Relaxed structures: Ti4VCN4

A uniaxial stress strained Ti4VCN4 along [0001]. Positive strain is tensile. The atoms and the rest of the lattice relaxed, so that the only stress is the imposed one.

Ti4VCN4 (R3m), relaxed in PBE (VASP):
{"group": "R3m", "cell": {"a": 2.996, "c": 36.663}, "sites": [["C", "3a", 0, 0, 0.9017], ["N", "3a", 0, 0, 0.0999], ["N", "3a", 0, 0, 0.2999], ["N", "3a", 0, 0, 0.4999], ["N", "3a", 0, 0, 0.6992], ["Ti", "3a", 0, 0, 0.2016], ["Ti", "3a", 0, 0, 0.3998], ["Ti", "3a", 0, 0, 0.7996], ["Ti", "3a", 0, 0, 0.9989], ["V", "3a", 0, 0, 0.5994]]}

Ti4VCN4 (R3m), -1% uniaxial strain along [0001], relaxed in PBE (VASP):
{"group": "R3m", "cell": {"a": 3.004, "c": 36.297}, "sites": [["C", "3a", 0, 0, 0.0983], ["N", "3a", 0, 0, 0.3008], ["N", "3a", 0, 0, 0.5001], ["N", "3a", 0, 0, 0.7001], ["N", "3a", 0, 0, 0.9001], ["Ti", "3a", 0, 0, 0.0011], ["Ti", "3a", 0, 0, 0.2005], ["Ti", "3a", 0, 0, 0.6002], ["Ti", "3a", 0, 0, 0.7984], ["V", "3a", 0, 0, 0.4005]]}

Ti4VCN4 (R3m), -0.5% uniaxial strain along [0001], relaxed in PBE (VASP):
{"group": "R3m", "cell": {"a": 3.0, "c": 36.48}, "sites": [["C", "3a", 0, 0, 0.0983], ["N", "3a", 0, 0, 0.3008], ["N", "3a", 0, 0, 0.5001], ["N", "3a", 0, 0, 0.7001], ["N", "3a", 0, 0, 0.9001], ["Ti", "3a", 0, 0, 0.0011], ["Ti", "3a", 0, 0, 0.2004], ["Ti", "3a", 0, 0, 0.6002], ["Ti", "3a", 0, 0, 0.7984], ["V", "3a", 0, 0, 0.4005]]}

Ti4VCN4 (R3m), +0.5% uniaxial strain along [0001], relaxed in PBE (VASP):
{"group": "R3m", "cell": {"a": 2.992, "c": 36.847}, "sites": [["C", "3a", 0, 0, 0.0983], ["N", "3a", 0, 0, 0.3008], ["N", "3a", 0, 0, 0.5001], ["N", "3a", 0, 0, 0.7001], ["N", "3a", 0, 0, 0.9001], ["Ti", "3a", 0, 0, 0.001], ["Ti", "3a", 0, 0, 0.2004], ["Ti", "3a", 0, 0, 0.6002], ["Ti", "3a", 0, 0, 0.7984], ["V", "3a", 0, 0, 0.4006]]}

Ti4VCN4 (R3m), +1% uniaxial strain along [0001], relaxed in PBE (VASP):
{"group": "R3m", "cell": {"a": 2.989, "c": 37.03}, "sites": [["C", "3a", 0, 0, 0.9017], ["N", "3a", 0, 0, 0.0999], ["N", "3a", 0, 0, 0.2999], ["N", "3a", 0, 0, 0.4999], ["N", "3a", 0, 0, 0.6993], ["Ti", "3a", 0, 0, 0.2016], ["Ti", "3a", 0, 0, 0.3997], ["Ti", "3a", 0, 0, 0.7996], ["Ti", "3a", 0, 0, 0.999], ["V", "3a", 0, 0, 0.5994]]}

Ti4VCN4 (R3m), +1% uniaxial strain along [0001], other dimensions held, relaxed in PBE (VASP):
{"group": "R3m", "cell": {"a": 2.996, "c": 37.03}, "sites": [["C", "3a", 0, 0, 0.0983], ["N", "3a", 0, 0, 0.3007], ["N", "3a", 0, 0, 0.5001], ["N", "3a", 0, 0, 0.7001], ["N", "3a", 0, 0, 0.9001], ["Ti", "3a", 0, 0, 0.001], ["Ti", "3a", 0, 0, 0.2004], ["Ti", "3a", 0, 0, 0.6003], ["Ti", "3a", 0, 0, 0.7984], ["V", "3a", 0, 0, 0.4006]]}
